Relaxed structures: WSiC2

One point defect at a time was put into WSiC2: C vacancy (next to 3 Si and 1 W); Si-on-C antisite (next to 3 Si and 1 W); W vacancy. The perfect cell has 32 atoms. Its lattice was held, and the atoms relaxed.

A neutral C vacancy (next to 3 Si and 1 W) in WSiC2 (P63mc), 32-atom cell, relaxed in PBE (GPAW):
{"group": "P3m1", "cell": {"a": 6.213, "c": 11.283}, "sites": [["C", "1a", 0, 0, 0.9905], ["C", "1b", "1/3", "2/3", 0.7594], ["C", "1c", "2/3", "1/3", 0.2544], ["C", "3d", 0.1577, 0.3154, 0.2759], ["C", "3d", 0.3254, 0.1627, 0.7625], ["C", "3d", 0.5011, 0.0023, 0.9928], ["C", "3d", 0.5027, 0.0055, 0.4874], ["Si", "1b", "1/3", "2/3", 0.9422], ["Si", "1c", "2/3", "1/3", 0.4305], ["Si", "3d", 0.1614, 0.3228, 0.4561], ["Si", "3d", 0.3315, 0.1658, 0.937], ["W", "1a", 0, 0, 0.1807], ["W", "1a", 0, 0, 0.6496], ["W", "3d", 0.0224, 0.5112, 0.1824], ["W", "3d", 0.5029, 0.0059, 0.6759]]}

A neutral Si-on-C antisite (next to 3 Si and 1 W) in WSiC2 (P63mc), 32-atom cell, relaxed in PBE (GPAW):
{"group": "P3m1", "cell": {"a": 6.213, "c": 11.283}, "sites": [["C", "1a", 0, 0, 0.9793], ["C", "1b", "1/3", "2/3", 0.7664], ["C", "1c", "2/3", "1/3", 0.27], ["C", "3d", 0.0035, 0.5018, 0.9903], ["C", "3d", 0.1676, 0.3352, 0.2588], ["C", "3d", 0.3641, 0.1821, 0.7716], ["C", "3d", 0.5011, 0.0023, 0.4908], ["Si", "1a", 0, 0, 0.5213], ["Si", "1b", "1/3", "2/3", 0.936], ["Si", "1c", "2/3", "1/3", 0.4392], ["Si", "3d", 0.1821, 0.3642, 0.4247], ["Si", "3d", 0.3414, 0.1707, 0.9431], ["W", "1a", 0, 0, 0.171], ["W", "1a", 0, 0, 0.7293], ["W", "3d", 0.0027, 0.5013, 0.6764], ["W", "3d", 0.5056, 0.0111, 0.1761]]}

A neutral W vacancy in WSiC2 (P63mc), 32-atom cell, relaxed in PBE (GPAW):
{"group": "P3m1", "cell": {"a": 6.213, "c": 11.283}, "sites": [["C", "1a", 0, 0, 0.449], ["C", "1a", 0, 0, 0.9939], ["C", "1b", "1/3", "2/3", 0.7646], ["C", "1c", "2/3", "1/3", 0.276], ["C", "3d", 0.0002, 0.5001, 0.4971], ["C", "3d", 0.1784, 0.3569, 0.2633], ["C", "3d", 0.3471, 0.1735, 0.7655], ["C", "3d", 0.5002, 0.0004, 0.9906], ["Si", "1b", "1/3", "2/3", 0.9406], ["Si", "1c", "2/3", "1/3", 0.4472], ["Si", "3d", 0.1699, 0.3398, 0.437], ["Si", "3d", 0.3317, 0.1659, 0.9382], ["W", "1a", 0, 0, 0.1868], ["W", "3d", 0.504, 0.008, 0.6861], ["W", "3d", 0.5072, 0.0144, 0.1793]]}
